Cubic AlCoO3 from first principles

This crystal was built from InCoO3 (Pm-3m; itself made from LaCoO3 by substitution) by replacing In by Al.

How was it computed?
PBEsol: plane-wave DFT (VASP), gave the structure
SevenNet-l3i5: machine-learned potential, relaxed for itself
r2SCAN: meta-GGA DFT (VASP), at the PBEsol geometry

Computing times, on virtual CPUs of a shared server
Method | k-points | One run
PBEsol (VASP) | 11×11×11 | 81 s on 1 CPU
r2SCAN (VASP) | 11×11×11 | 9.4 min on 1 CPU
SevenNet-l3i5 | n/a | under 1 s on 1 CPU
One run is the wall time to compute the 5-atom cell from scratch, at fixed geometry with those k-points, plus any analysis of its bands, orbitals and charges, which differs between methods.

A machine-learned potential finds that this structure, once disturbed, distorts and gains at least 1000 meV per atom. The density of states is a broadened average over interpolated bands, and can be 20% or more from the value at the Fermi level itself. PBEsol often misses the gap of magnetic compounds like this one. Bulk AlCoO3 was computed with parallel spins. At its relaxed geometry under PBEsol, the lower of two antiparallel starts ends about 35 meV per magnetic atom higher, and no other order was tried. The k-mesh alone can make changes of about 3% in the density of states, so its trend here is hardly resolved.

What does the calculation predict?
Property | Method and value
Formation energy (eV/atom) | PBEsol gives −0.907
Spin moment per atom (μB) | PBEsol gives 0.16, r2SCAN gives 0.00
Volume per atom (Å³) | PBEsol gives 9.41, SevenNet-l3i5 gives 9.52
Bulk modulus (GPa) | SevenNet-l3i5 gives 214
Density of states at E_F (states/eV per atom) | PBEsol gives 0.73, r2SCAN gives 0.25

It has no band gap in PBEsol, and the states at the Fermi level are mainly Co d and O p.

What is known of its stability?
At 0 K, SevenNet-l3i5 finds it unstable, with imaginary vibration at the zone centre (down to 417i cm⁻¹).

Where are the atoms?
The crystal is cubic (Pm-3m). Its primitive cell in extended XYZ format, in Å:
5
Lattice="3.6099 0 0 0 3.6099 0 0 0 3.6099" pbc="T T T"
O 1.805 0 0
O 0 1.805 0
O 0 0 1.805
Co 0 0 0
Al 1.805 1.805 1.805